Orthorhombic Sr4VOsO8 from first principles

The starting structure is that of Sr4RuMnO8 (P4/mmm), with Mn replaced by V, and Ru replaced by Os.

VASP relaxed the atoms and the lattice in PBE+U, with PBE PAW potentials (O, V_pv, Sr_sv, Os), a 520 eV cutoff, Gaussian smearing of 0.05 eV, U = 3.25 eV on V d and 6×6×2 k-points along the computed cell's own vectors. r2SCAN was run once at that geometry, with no U, from the same starting spins. The spins are collinear and spin–orbit coupling is left out, so no moment has an orbital part. An atom's moment is the part within a sphere round it, so the atoms' moments needn't add up to the cell's. In a test, such moments on V to Ni lay typically 0.2 to 0.4 μB from measured ordered moments. In a test, a search of spin orders like the one below ended with antiparallel spins for three in four known antiferromagnets, and with parallel ones for seven in eight ferromagnets.

Computing times, on virtual CPUs of a shared Intel Xeon server
Method | k-points | Work | Runs | Total CPU time
PBE+U (VASP) | 6×6×2 | 1 cell of 14 atoms, relaxed | 18 | 9.7 h
r2SCAN (VASP) | 6×6×2 | 1 cell of 14 atoms, fixed geometry | 1 | 52 min
A total includes any relaxation, mostly from another method's geometry, and further runs for band edges, spin states, other properties or references, whose cells and meshes can differ.

The relaxed crystal lies within 0.1 Å of the higher symmetry P4/mmm. In a test of crystals so near a higher symmetry, about one in twenty had stopped over 1 meV per atom short of its minimum. In a metal, r2SCAN tends to overstate moments. The PBE+U formation energy is against the pure elements, each relaxed by the same method but with no U on V. It includes the fitted corrections of Wang et al. (2021) that the Materials Project uses: −0.687 eV for each O and −1.700 eV for each V. In a test on known compounds, such values lay typically 0.05 eV per atom from measured enthalpies, and over 0.18 in one case of ten. It doesn't show whether the crystal is stable against other compounds.

Net spin moment of the 14-atom cell: PBE+U gives 1.83 μB, r2SCAN gives 2.50 μB
Formation energy: PBE+U gives −2.716 eV/atom
Volume: PBE+U gives 13.96 Å³ per atom

In PBE+U the state given has parallel spins, and no gap or one of under 0.1 eV. Its spins started with sizes of 3 μB on V and 1 μB on Os. The crystal was first relaxed from a start with parallel spins, and two other patterns of signs were then tried at that geometry. The first state was taken further. The nearest other had antiparallel spins that cancel, and lay 84 meV per atom of Os or V above it. An order that wasn't tried may lie lower. While the symmetry was kept, the lowest of these states had partly filled d levels and no gap. So it was relaxed again with no symmetry, which lets the d orbitals fill otherwise. That lowered it by 13 meV per atom, and gave the structure and values here. The orders weren't compared again. Any distortions of under 0.02 Å were then averaged out. The crystal started in the space group P4/mmm and ended in Cmmm. That change may belong to this one state at 0 K, and need not be seen in a sample. r2SCAN reached another spin state than PBE+U did.

The crystal is orthorhombic, Cmmm (No. 65), with a = 5.484 Å, b = 5.540 Å, c = 12.868 Å. These and the sites are of the conventional cell, and the computed one has 14 atoms.

Element | Site | Position | Spin moment in PBE+U (μB) | Spin moment in r2SCAN (μB)
O | 4e | 1/4, 1/4, 0 | 0.05 | 0.15
O | 4f | 1/4, 1/4, 1/2 | −0.03 | −0.06
O | 4l | 0, 1/2, 0.1626 | 0.01 | 0.01
O | 4k | 0, 0, 0.3409 | 0.00 | 0.02
V | 2d | 0, 0, 1/2 | 1.20 | 1.17
Sr | 4l | 0, 1/2, 0.3578 | 0.00 | 0.00
Sr | 4k | 0, 0, 0.1531 | 0.00 | 0.00
Os | 2b | 0, 1/2, 0 | 0.43 | 0.95